Relaxed structures: GeSi2N4

In GeSi2N4, one N atom in 16 (site 4 of 4) was replaced by C or O. All runs used one cell of 28 atoms, in which the atoms and the lattice relaxed.

GeSi2N4 (R3m), relaxed in r2SCAN (VASP):
{"group": "R3m", "cell": {"a": 5.573, "c": 13.723}, "sites": [["Ge", "3a", 0, 0, 0.375], ["Ge", "3a", 0, 0, 0.9988], ["N", "3a", 0, 0, 0.1355], ["N", "3a", 0, 0, 0.6187], ["N", "9b", 0.014, 0.507, 0.1308], ["N", "9b", 0.1791, 0.3583, 0.951], ["Si", "3a", 0, 0, 0.7515], ["Si", "9b", 0.0007, 0.5003, 0.8751]]}

GeSi2N4 (R3m), relaxed in AM05 (VASP):
{"group": "R3m", "cell": {"a": 5.59, "c": 13.779}, "sites": [["Ge", "3a", 0, 0, 0.3751], ["Ge", "3a", 0, 0, 0.9988], ["N", "3a", 0, 0, 0.1358], ["N", "3a", 0, 0, 0.6189], ["N", "9b", 0.0133, 0.5066, 0.1313], ["N", "9b", 0.1795, 0.3589, 0.9503], ["Si", "3a", 0, 0, 0.7516], ["Si", "9b", 0.0006, 0.5003, 0.875]]}

C substituting for N (site 4 of 4) in GeSi2N4 (R3m), 1 in 16, spin-polarized, relaxed in r2SCAN (VASP):
28
Lattice="-2.7905 4.8332 0 2.7905 4.8332 0 -2.7905 1.6111 -9.2278" pbc="T T T"
Ge -2.79 4.833 -8.66
Si -2.79 8.055 -8.06
N -1.452 4.06 -7.417
N -2.79 6.379 -7.417
C 0 6.444 -7.403
N -1.339 8.894 -7.417
Si -2.79 3.225 -6.312
Si -4.183 5.637 -6.312
Si -1.398 5.637 -6.312
N -1.496 2.358 -5.271
N -2.79 4.833 -5.271
N 0 4.95 -5.271
N -1.295 7.192 -5.271
Ge 0 3.222 -4.611
Ge 0 6.444 -4.025
Si -2.79 4.833 -3.424
N -1.336 5.673 -2.805
N 1.336 5.673 -2.805
N 0 7.987 -2.805
N 0 3.222 -2.749
Si -1.387 2.421 -1.733
Si 0 4.824 -1.733
Si -1.403 7.255 -1.733
N 0 1.742 -0.705
N -1.282 3.962 -0.705
N 1.282 3.962 -0.705
N 0 6.444 -0.667
Ge -2.79 4.833 -0.06

C substituting for N (site 4 of 4) in GeSi2N4 (R3m), 1 in 16, spin-polarized, relaxed in PBEsol (Quantum ESPRESSO) (doubtful):
28
Lattice="-2.7917 4.8353 0 2.7917 4.8353 0 -2.7917 1.6118 -9.2485" pbc="T T T"
Ge -2.792 4.835 -8.681
Si -2.792 8.059 -8.084
N -1.453 4.062 -7.432
N -2.792 6.381 -7.432
C 0 6.447 -7.422
N -1.339 8.898 -7.432
Si -2.792 3.225 -6.327
Si -4.186 5.641 -6.327
Si -1.397 5.641 -6.327
N -1.495 2.36 -5.283
N -2.792 4.835 -5.282
N 0 4.95 -5.283
N -1.296 7.195 -5.283
Ge 0 3.224 -4.617
Ge 0 6.447 -4.034
Si -2.792 4.835 -3.433
N 0 3.224 -2.754
N -1.336 5.675 -2.808
N 1.336 5.675 -2.808
N 0 7.99 -2.808
Si -1.388 2.422 -1.738
Si 0 4.827 -1.738
Si -1.403 7.257 -1.738
N 0 1.741 -0.706
N -1.284 3.965 -0.706
N 1.284 3.965 -0.706
N 0 6.447 -0.668
Ge -2.792 4.835 -0.058

C substituting for N (site 4 of 4) in GeSi2N4 (R3m), 1 in 16, spin-polarized, relaxed in AM05 (VASP) (doubtful):
28
Lattice="-2.7963 4.8433 0 2.7963 4.8433 0 -2.7963 1.6144 -9.2722" pbc="T T T"
Ge -2.796 4.843 -8.703
Si -2.796 8.072 -8.103
N -1.453 4.068 -7.446
N -2.796 6.395 -7.446
C 0 6.458 -7.436
N -1.344 8.911 -7.446
Si -2.796 3.23 -6.344
Si -4.193 5.65 -6.344
Si -1.399 5.65 -6.344
N -1.501 2.362 -5.305
N -2.796 4.843 -5.294
N 0 4.962 -5.305
N -1.295 7.205 -5.305
Ge 0 3.229 -4.629
Ge 0 6.458 -4.043
Si -2.796 4.843 -3.439
N 0 3.229 -2.755
N -1.342 5.683 -2.81
N 1.342 5.683 -2.81
N 0 8.007 -2.81
Si -1.39 2.426 -1.743
Si 0 4.834 -1.743
Si -1.406 7.27 -1.743
N 0 1.748 -0.717
N -1.282 3.969 -0.717
N 1.282 3.969 -0.717
N 0 6.458 -0.668
Ge -2.796 4.843 -0.057

O substituting for N (site 4 of 4) in GeSi2N4 (R3m), 1 in 16, relaxed in r2SCAN (VASP):
28
Lattice="-2.7839 4.8218 0 2.7839 4.8218 0 -2.7839 1.6073 -9.3189" pbc="T T T"
Ge -2.784 4.822 -8.754
Si -2.784 8.036 -8.139
N -1.453 4.054 -7.479
N -2.784 6.359 -7.479
N -1.331 8.875 -7.479
O 0 6.429 -7.211
Si -2.784 3.233 -6.347
Si -4.159 5.616 -6.347
Si -1.408 5.616 -6.347
N -1.488 2.356 -5.335
N -2.784 4.822 -5.313
N 0 4.933 -5.335
N -1.296 7.177 -5.335
Ge 0 3.215 -4.655
Ge 0 6.429 -4.073
Si -2.784 4.822 -3.449
N 0 3.215 -2.793
N -1.331 5.661 -2.848
N 1.331 5.661 -2.848
N 0 7.966 -2.848
Si -1.385 2.415 -1.769
Si 0 4.813 -1.769
Si -1.399 7.237 -1.769
N 0 1.747 -0.75
N -1.271 3.948 -0.75
N 1.271 3.948 -0.75
N 0 6.429 -0.69
Ge -2.784 4.822 -0.155

O substituting for N (site 4 of 4) in GeSi2N4 (R3m), 1 in 16, relaxed in PBEsol (Quantum ESPRESSO):
28
Lattice="-2.7887 4.8302 0 2.7887 4.8302 0 -2.7887 1.6101 -9.3145" pbc="T T T"
Ge -2.789 4.83 -8.745
Si -2.789 8.05 -8.132
N -1.455 4.06 -7.47
N -2.789 6.37 -7.47
N -1.334 8.89 -7.47
O 0 6.44 -7.248
Si -2.789 3.242 -6.348
Si -4.164 5.624 -6.348
Si -1.413 5.624 -6.348
N -1.492 2.358 -5.34
N -2.789 4.83 -5.307
N 0 4.943 -5.34
N -1.296 7.189 -5.34
Ge -2.789 8.05 -4.659
Ge 0 6.44 -4.073
Si -2.789 4.83 -3.443
N 0 3.22 -2.788
N -1.333 5.671 -2.841
N 1.333 5.671 -2.841
N 0 7.98 -2.841
Si -1.389 2.418 -1.766
Si 0 4.824 -1.766
Si -1.399 7.248 -1.766
N 0 1.748 -0.741
N -1.275 3.956 -0.741
N 1.275 3.956 -0.741
N 0 6.44 -0.686
Ge -2.789 4.83 -0.161

O substituting for N (site 4 of 4) in GeSi2N4 (R3m), 1 in 16, relaxed in AM05 (VASP):
28
Lattice="-2.7932 4.838 0 2.7932 4.838 0 -2.7932 1.6127 -9.3325" pbc="T T T"
Ge -2.793 4.838 -8.764
Si -2.793 8.063 -8.145
N -1.455 4.066 -7.481
N -2.793 6.383 -7.481
N -1.338 8.904 -7.481
O 0 6.451 -7.268
Si -2.793 3.249 -6.361
Si -4.17 5.633 -6.361
Si -1.417 5.633 -6.361
N -1.499 2.36 -5.362
N 0 4.956 -5.362
N -1.294 7.198 -5.362
N -2.793 4.838 -5.315
Ge -2.793 8.063 -4.668
Ge 0 6.451 -4.08
Si -2.793 4.838 -3.445
N 0 3.225 -2.786
N -1.338 5.678 -2.842
N 1.338 5.678 -2.842
N 0 7.996 -2.842
Si -1.391 2.422 -1.768
Si 0 4.832 -1.768
Si -1.402 7.26 -1.768
N 0 1.754 -0.75
N -1.274 3.961 -0.75
N 1.274 3.961 -0.75
N 0 6.451 -0.685
Ge -2.793 4.838 -0.142
